Relaxed structures: Zn3SbI3

In Zn3SbI3, every Sb atom was replaced by P, As or Bi. Each began in the structure of Zn3SbI3, and the atoms and the lattice relaxed within its symmetry.

Zn3SbI3 (Pm), relaxed in r2SCAN+D3(BJ)-ATM:
{"group": "Pm", "cell": {"a": 7.149, "b": 4.378, "c": 7.486, "beta": 90.11}, "sites": [["I", "1a", 0.3625, 0, 0.0538], ["I", "1b", 0.3544, 0.5, 0.5484], ["I", "1b", 0.8724, 0.5, 0.1979], ["Sb", "1a", 0.8567, 0, 0.693], ["Zn", "1a", 0.5021, 0, 0.7298], ["Zn", "1a", 0.9987, 0, 0.0043], ["Zn", "1b", 0.9664, 0.5, 0.5568]]}

Zn3AsI3 (Pm), relaxed in PBEsol:
{"group": "Pm", "cell": {"a": 6.918, "b": 4.184, "c": 7.295, "beta": 90.02}, "sites": [["As", "1a", 0.8604, 0, 0.695], ["I", "1a", 0.3631, 0, 0.0518], ["I", "1b", 0.3589, 0.5, 0.5399], ["I", "1b", 0.8607, 0.5, 0.2019], ["Zn", "1a", 0.5186, 0, 0.727], ["Zn", "1a", 0.9903, 0, 0.9952], ["Zn", "1b", 0.961, 0.5, 0.573]]}

Zn3BiI3 (Pm), relaxed in r2SCAN+D3(BJ)-ATM:
{"group": "Pm", "cell": {"a": 7.23, "b": 4.455, "c": 7.548, "beta": 90.67}, "sites": [["Bi", "1a", 0.8533, 0, 0.6888], ["I", "1a", 0.3635, 0, 0.0577], ["I", "1b", 0.3511, 0.5, 0.5549], ["I", "1b", 0.8787, 0.5, 0.1939], ["Zn", "1a", 0.003, 0, 0.005], ["Zn", "1a", 0.4948, 0, 0.7351], ["Zn", "1b", 0.9685, 0.5, 0.5484]]}

Zn3BiI3 (Pm), held on the lattice of Zn3SbI3, relaxed in r2SCAN:
{"group": "Pm", "cell": {"a": 7.213, "b": 4.404, "c": 7.559, "beta": 90.21}, "sites": [["Bi", "1a", 0.8543, 0, 0.6918], ["I", "1a", 0.3625, 0, 0.056], ["I", "1b", 0.3537, 0.5, 0.5502], ["I", "1b", 0.8753, 0.5, 0.1972], ["Zn", "1a", 0.0014, 0, 0.007], ["Zn", "1a", 0.4945, 0, 0.7333], ["Zn", "1b", 0.9714, 0.5, 0.5483]]}

Zn3BiI3 (Pm), held on the lattice of Zn3SbI3, relaxed in PBEsol:
{"group": "Pm", "cell": {"a": 7.128, "b": 4.363, "c": 7.461, "beta": 90.36}, "sites": [["Bi", "1a", 0.854, 0, 0.6905], ["I", "1a", 0.3648, 0, 0.0614], ["I", "1b", 0.3546, 0.5, 0.5486], ["I", "1b", 0.8721, 0.5, 0.1953], ["Zn", "1a", 0.0027, 0, 0.0087], ["Zn", "1a", 0.4917, 0, 0.7348], ["Zn", "1b", 0.9733, 0.5, 0.5446]]}
